Relaxed structures: CuGeSiP3

The outermost plane of P on both faces of a (010) film of CuGeSiP3 was replaced by As or Sb. The film has 24 atoms in its cell. They relaxed, at the in-plane lattice that an earlier step gave it.

A (010) film of CuGeSiP3, about 8 Å thick (on the ordered crystal's own axes), relaxed in PBEsol:
24
Lattice="11.1452 0.0025 0 -0.0103 5.2912 0 0 0 18.5876" pbc="T T F"
P 11.116 1.397 6.025
P 3.734 1.233 6.307
P 7.546 1.282 6.339
Ge 1.826 2.333 6.939
Cu 5.615 2.302 6.937
Si 9.397 2.187 7.136
Si 3.767 0.103 8.223
Cu 11.077 0.333 8.154
Ge 7.344 0.063 8.276
P 5.481 3.978 8.376
P 1.768 4.185 8.377
P 9.376 4.038 8.457
P 3.808 1.391 10.13
P 11.058 1.334 10.212
P 7.345 1.541 10.21
Ge 1.767 2.707 10.311
Si 9.335 2.75 10.365
Cu 5.499 2.978 10.434
Si 3.82 4.831 11.451
Ge 7.393 4.98 11.649
Cu 0.037 4.947 11.651
P 1.968 3.926 12.249
P 9.301 3.88 12.28
P 5.538 4.041 12.562

A (010) film of CuGeSiP3, about 8 Å thick (on the ordered crystal's own axes), with As for the outermost P, relaxed in PBEsol:
24
Lattice="11.1452 0.0025 0 -0.0103 5.2912 0 0 0 19.5372" pbc="T T F"
As 11.114 1.389 6.333
P 3.768 1.227 6.784
P 7.521 1.264 6.826
Cu 5.622 2.315 7.442
Ge 1.867 2.351 7.376
Si 9.373 2.177 7.609
Cu 11.065 0.331 8.602
Si 3.768 0.111 8.707
Ge 7.338 0.063 8.774
P 1.768 4.191 8.833
P 5.475 3.979 8.889
P 9.367 4.037 8.923
P 11.053 1.334 10.648
P 3.8 1.39 10.614
P 7.346 1.546 10.704
Ge 1.76 2.707 10.763
Si 9.336 2.757 10.831
Cu 5.487 2.976 10.935
Si 3.795 4.821 11.928
Cu 0.044 4.959 12.095
Ge 7.434 4.998 12.161
P 1.944 3.908 12.711
P 9.336 3.873 12.754
As 5.536 4.033 13.205

A (010) film of CuGeSiP3, about 8 Å thick (on the ordered crystal's own axes), with Sb for the outermost P, relaxed in PBEsol:
24
Lattice="11.1452 0.0025 0 -0.0103 5.2912 0 0 0 19.5372" pbc="T T F"
Sb 11.108 1.347 6.059
P 3.825 1.214 6.792
P 7.478 1.239 6.849
Ge 1.939 2.387 7.309
Cu 5.63 2.337 7.498
Si 9.326 2.176 7.598
Cu 11.049 0.327 8.543
Si 3.773 0.121 8.727
Ge 7.326 0.066 8.816
P 1.771 4.199 8.801
P 9.353 4.041 8.908
P 5.468 3.979 8.959
P 11.045 1.335 10.578
P 3.786 1.394 10.629
P 7.349 1.555 10.736
Ge 1.749 2.71 10.721
Si 9.34 2.768 10.81
Cu 5.472 2.972 10.994
Si 3.748 4.82 11.939
Cu 0.052 4.981 12.039
Ge 7.506 5.034 12.228
P 1.9 3.883 12.688
P 9.393 3.86 12.745
Sb 5.53 3.991 13.479
